Relaxed structures: Y2Pt

In Y2Pt, every Y atom was replaced by La, Er or Lu. Each began in the structure of Y2Pt, and the atoms and the lattice relaxed within its symmetry.

La2Pt (Pnma), relaxed in PBEsol (VASP):
{"group": "Pnma", "cell": {"a": 7.253, "b": 5.005, "c": 9.076}, "sites": [["La", "4c", 0.005, 0.75, 0.1692], ["La", "4c", 0.1499, 0.25, 0.4048], ["Pt", "4c", 0.2416, 0.25, 0.0788]]}

Lu2Pt (Pnma), relaxed in r2SCAN (VASP):
{"group": "Pnma", "cell": {"a": 6.955, "b": 4.675, "c": 8.564}, "sites": [["Lu", "4c", 0.0121, 0.25, 0.8309], ["Lu", "4c", 0.1454, 0.25, 0.4222], ["Pt", "4c", 0.2417, 0.25, 0.0971]]}

Lu2Pt (Pnma), relaxed in PBEsol (VASP):
{"group": "Pnma", "cell": {"a": 6.887, "b": 4.618, "c": 8.499}, "sites": [["Lu", "4c", 0.0124, 0.25, 0.8294], ["Lu", "4c", 0.1462, 0.25, 0.4233], ["Pt", "4c", 0.2414, 0.25, 0.098]]}
